Relaxed structures: CaRhCoP2

Biaxial strain was applied to CaRhCoP2 in the (100) plane. Positive strain is tensile. The atoms and the rest of the lattice relaxed, so that the only stress is the imposed one.

CaRhCoP2 (I-4m2), -0.75% biaxial strain in the (100) plane, spin-polarized, relaxed in PBEsol (VASP):
{"group": "Imm2", "cell": {"a": 3.864, "b": 3.913, "c": 9.477}, "sites": [["Ca", "2a", 0, 0, 0.0003], ["Co", "2b", 0, 0.5, 0.75], ["P", "2a", 0, 0, 0.3793], ["P", "2a", 0, 0, 0.62], ["Rh", "2b", 0, 0.5, 0.2504]]}

CaRhCoP2 (I-4m2), +0.75% biaxial strain in the (100) plane, spin-polarized, relaxed in PBEsol (VASP):
{"group": "Imm2", "cell": {"a": 3.875, "b": 3.923, "c": 9.621}, "sites": [["Ca", "2a", 0, 0, 0.0003], ["Co", "2b", 0, 0.5, 0.7501], ["P", "2a", 0, 0, 0.3783], ["P", "2a", 0, 0, 0.6211], ["Rh", "2b", 0, 0.5, 0.2503]]}

CaRhCoP2 (I-4m2), +1.5% biaxial strain in the (100) plane, spin-polarized, relaxed in PBEsol (VASP):
{"group": "Imm2", "cell": {"a": 3.857, "b": 3.952, "c": 9.692}, "sites": [["Ca", "2b", 0, 0.5, 0.0006], ["Co", "2a", 0, 0, 0.7501], ["P", "2b", 0, 0.5, 0.3772], ["P", "2b", 0, 0.5, 0.6215], ["Rh", "2a", 0, 0, 0.2506]]}

CaRhCoP2 (I-4m2), +1.5% biaxial strain in the (100) plane, other dimensions held, spin-polarized, relaxed in PBEsol (VASP):
{"group": "Imm2", "cell": {"a": 3.894, "b": 3.952, "c": 9.692}, "sites": [["Ca", "2b", 0, 0.5, 0.0003], ["Co", "2a", 0, 0, 0.7501], ["P", "2b", 0, 0.5, 0.3765], ["P", "2b", 0, 0.5, 0.6227], ["Rh", "2a", 0, 0, 0.2504]]}
